Ta2Pt2AlIn (P-4m2)

Ta2Pt2AlIn was derived from TaPtAl (F-43m) by replacing 50% of the Al by In in an ordered pattern.

Method
Our DFT code relaxed the cell in HSE06, with our DFT code's soft PAW datasets, plane waves to 420 eV, Gaussian smearing of 0.02 eV. That geometry also served for RPA@r2SCAN (VASP). A copy was also relaxed with r2SCAN (our DFT code).

Computing times, on virtual CPUs of a shared AMD EPYC server
Method | k-points | One run
HSE06 (our DFT code) | 6×6×5 | 84 s on 2 CPUs
r2SCAN (our DFT code) | 6×6×5 | 35 s on 1 CPU
r2SCAN+rVV10 (our DFT code) | 6×6×5 | 21 s on 1 CPU
MS1 (VASP) | 6×6×5 | not given
HISS (our DFT code) | 4×4×3 | 70 s on 1 CPU
RPA@r2SCAN (VASP) | n/a | not given
One run is the wall time to compute the 6-atom cell from scratch, at fixed geometry with those k-points, plus any analysis of its bands, orbitals and charges, which differs between methods. Semilocal runs correct the energies, forces and stresses of HISS (our DFT code) for a coarse k-mesh, and a single run's time leaves them out. The RPA's time for a cell covers about twenty starts of its program, on the primitive cell and several k-meshes, which count as one run.

Spin-orbit coupling is left out of the properties listed below, though the crystal holds Pt. The RPA's numerical error is about 5 meV per atom in a crystal with a clear gap and 15 in one without, or at times three times that, so it doesn't resolve smaller differences.

Properties
Property | HSE06 | r2SCAN | RPA@r2SCAN
Band gap (eV) | 1.36 | 0.97 | n/a
Formation energy (eV/atom) | −0.691 | −0.638 | −0.559
Volume per atom (Å³) | 19.08 | 19.19 | n/a
Bulk modulus (GPa) | 186 | 182 | n/a
Harmonic-mean electron mass (m_e) | n/a | 0.228 | n/a

In HSE06 the gap is direct. The hybrid HISS in our DFT code disagrees on the band gap, giving 1.71 eV.

Stability
At 0 K, PBEsol in the program VASP finds no imaginary vibration at the zone centre.

Structure
{"space_group": "P-4m2 (No. 115)", "abc_angstrom": [4.322, 4.322, 6.128], "angles": [90, 90, 90], "sites": [["In", "1d", 0, 0, 0.5], ["Al", "1b", 0.5, 0.5, 0], ["Ta", "1a", 0, 0, 0], ["Ta", "1c", 0.5, 0.5, 0.5], ["Pt", "2g", 0, 0.5, 0.2379]]}